Relaxed structures: MgNbIrNi

In MgNbIrNi, one Ir atom in 8 was replaced by Co, Ru or Ag. All runs used one cell of 32 atoms, in which the atoms and the lattice relaxed.

MgNbIrNi (F-43m), relaxed in PBEsol:
{"group": "F-43m", "cell": {"a": 6.161}, "sites": [["Ir", "4c", 0.25, 0.25, 0.25], ["Mg", "4a", 0, 0, 0], ["Nb", "4b", 0, 0, 0.5], ["Ni", "4d", 0.25, 0.25, 0.75]]}

MgNbIrNi (F-43m), relaxed in HSE06:
{"group": "F-43m", "cell": {"a": 6.172}, "sites": [["Ir", "4c", 0.25, 0.25, 0.25], ["Mg", "4a", 0, 0, 0], ["Nb", "4b", 0, 0, 0.5], ["Ni", "4d", 0.25, 0.25, 0.75]]}

Co substituting for Ir in MgNbIrNi (F-43m), 1 in 8, relaxed in r2SCAN:
{"group": "F-43m", "cell": {"a": 12.34}, "sites": [["Co", "4a", 0, 0, 0], ["Ir", "4b", 0, 0, 0.5], ["Ir", "24g", 0.0003, 0.25, 0.25], ["Mg", "16e", 0.1231, 0.1231, 0.1231], ["Mg", "16e", 0.1257, 0.1257, 0.6257], ["Nb", "16e", 0.1225, 0.1225, 0.8775], ["Nb", "16e", 0.1253, 0.1253, 0.3747], ["Ni", "4c", 0.25, 0.25, 0.25], ["Ni", "4d", 0.25, 0.25, 0.75], ["Ni", "24f", 0, 0, 0.2506]]}

Co substituting for Ir in MgNbIrNi (F-43m), 1 in 8, relaxed in PBEsol:
{"group": "F-43m", "cell": {"a": 12.284}, "sites": [["Co", "4a", 0, 0, 0], ["Ir", "4b", 0, 0, 0.5], ["Ir", "24g", 0.0003, 0.25, 0.25], ["Mg", "16e", 0.1229, 0.1229, 0.1229], ["Mg", "16e", 0.1257, 0.1257, 0.6257], ["Nb", "16e", 0.1225, 0.1225, 0.8775], ["Nb", "16e", 0.1253, 0.1253, 0.3747], ["Ni", "4c", 0.25, 0.25, 0.25], ["Ni", "4d", 0.25, 0.25, 0.75], ["Ni", "24f", 0, 0, 0.2512]]}

Co substituting for Ir in MgNbIrNi (F-43m), 1 in 8, relaxed in HSE06:
{"group": "F-43m", "cell": {"a": 12.303}, "sites": [["Co", "4a", 0, 0, 0], ["Ir", "4b", 0, 0, 0.5], ["Ir", "24g", 0, 0.25, 0.25], ["Mg", "16e", 0.123, 0.123, 0.123], ["Mg", "16e", 0.1256, 0.1256, 0.6256], ["Nb", "16e", 0.1225, 0.1225, 0.8775], ["Nb", "16e", 0.1254, 0.1254, 0.3746], ["Ni", "4c", 0.25, 0.25, 0.25], ["Ni", "4d", 0.25, 0.25, 0.75], ["Ni", "24f", 0, 0, 0.2509]]}

Ru substituting for Ir in MgNbIrNi (F-43m), 1 in 8, relaxed in r2SCAN:
{"group": "F-43m", "cell": {"a": 12.373}, "sites": [["Ir", "4b", 0, 0, 0.5], ["Ir", "24g", 0.0003, 0.25, 0.25], ["Mg", "16e", 0.1247, 0.1247, 0.1247], ["Mg", "16e", 0.125, 0.125, 0.625], ["Nb", "16e", 0.1247, 0.1247, 0.8753], ["Nb", "16e", 0.125, 0.125, 0.375], ["Ni", "4c", 0.25, 0.25, 0.25], ["Ni", "4d", 0.25, 0.25, 0.75], ["Ni", "24f", 0, 0, 0.2484], ["Ru", "4a", 0, 0, 0]]}

Ru substituting for Ir in MgNbIrNi (F-43m), 1 in 8, relaxed in PBEsol:
{"group": "F-43m", "cell": {"a": 12.316}, "sites": [["Ir", "4b", 0, 0, 0.5], ["Ir", "24g", 0.0002, 0.25, 0.25], ["Mg", "16e", 0.1247, 0.1247, 0.1247], ["Mg", "16e", 0.125, 0.125, 0.625], ["Nb", "16e", 0.1246, 0.1246, 0.8754], ["Nb", "16e", 0.1251, 0.1251, 0.3749], ["Ni", "4c", 0.25, 0.25, 0.25], ["Ni", "4d", 0.25, 0.25, 0.75], ["Ni", "24f", 0, 0, 0.2487], ["Ru", "4a", 0, 0, 0]]}

Ru substituting for Ir in MgNbIrNi (F-43m), 1 in 8, relaxed in HSE06:
{"group": "F-43m", "cell": {"a": 12.336}, "sites": [["Ir", "4b", 0, 0, 0.5], ["Ir", "24g", 0.0004, 0.25, 0.25], ["Mg", "16e", 0.1246, 0.1246, 0.1246], ["Mg", "16e", 0.125, 0.125, 0.625], ["Nb", "16e", 0.1248, 0.1248, 0.8752], ["Nb", "16e", 0.1251, 0.1251, 0.3749], ["Ni", "4c", 0.25, 0.25, 0.25], ["Ni", "4d", 0.25, 0.25, 0.75], ["Ni", "24f", 0, 0, 0.2485], ["Ru", "4a", 0, 0, 0]]}

Ag substituting for Ir in MgNbIrNi (F-43m), 1 in 8, relaxed in r2SCAN:
{"group": "F-43m", "cell": {"a": 12.421}, "sites": [["Ag", "4a", 0, 0, 0], ["Ir", "4b", 0, 0, 0.5], ["Ir", "24g", 0.0007, 0.25, 0.25], ["Mg", "16e", 0.124, 0.124, 0.124], ["Mg", "16e", 0.124, 0.124, 0.624], ["Nb", "16e", 0.125, 0.125, 0.375], ["Nb", "16e", 0.13, 0.13, 0.87], ["Ni", "4c", 0.25, 0.25, 0.25], ["Ni", "4d", 0.25, 0.25, 0.75], ["Ni", "24f", 0, 0, 0.2533]]}

Ag substituting for Ir in MgNbIrNi (F-43m), 1 in 8, relaxed in PBEsol:
{"group": "F-43m", "cell": {"a": 12.362}, "sites": [["Ag", "4a", 0, 0, 0], ["Ir", "4b", 0, 0, 0.5], ["Ir", "24g", 0.0008, 0.25, 0.25], ["Mg", "16e", 0.1239, 0.1239, 0.1239], ["Mg", "16e", 0.1241, 0.1241, 0.6241], ["Nb", "16e", 0.125, 0.125, 0.375], ["Nb", "16e", 0.1298, 0.1298, 0.8702], ["Ni", "4c", 0.25, 0.25, 0.25], ["Ni", "4d", 0.25, 0.25, 0.75], ["Ni", "24f", 0, 0, 0.253]]}

Ag substituting for Ir in MgNbIrNi (F-43m), 1 in 8, relaxed in HSE06:
{"group": "F-43m", "cell": {"a": 12.392}, "sites": [["Ag", "4a", 0, 0, 0], ["Ir", "4b", 0, 0, 0.5], ["Ir", "24g", 0.0007, 0.25, 0.25], ["Mg", "16e", 0.1238, 0.1238, 0.6238], ["Mg", "16e", 0.124, 0.124, 0.124], ["Nb", "16e", 0.1249, 0.1249, 0.3751], ["Nb", "16e", 0.1313, 0.1313, 0.8688], ["Ni", "4c", 0.25, 0.25, 0.25], ["Ni", "4d", 0.25, 0.25, 0.75], ["Ni", "24f", 0, 0, 0.2552]]}
